Relaxed structures: SiO2

Films of SiO2 with (001) faces were cut to different thicknesses. Each has the bulk's composition, and bare surfaces. The in-plane lattice was held at the bulk's, and all atoms relaxed.

The (001) surface of SiO2 (P42/mnm), 9.4 Å film, relaxed in PBEsol (VASP):
21
Lattice="4.194 0 0 0 4.194 0 0 0 21.0796" pbc="T T F"
O 3.249 0.945 6.391
O 0.945 3.249 6.391
Si 2.097 2.097 6.732
Si 0 0 7.688
O 1.243 1.243 7.891
O 2.951 2.951 7.891
O 3.373 0.821 9.176
Si 2.097 2.097 9.246
O 0.821 3.373 9.176
Si 0 0 10.54
O 1.277 1.277 10.54
O 2.917 2.917 10.54
Si 2.097 2.097 11.833
O 3.373 0.821 11.903
O 0.821 3.373 11.903
O 1.243 1.243 13.189
O 2.951 2.951 13.189
Si 0 0 13.392
Si 2.097 2.097 14.347
O 3.249 0.945 14.689
O 0.945 3.249 14.689
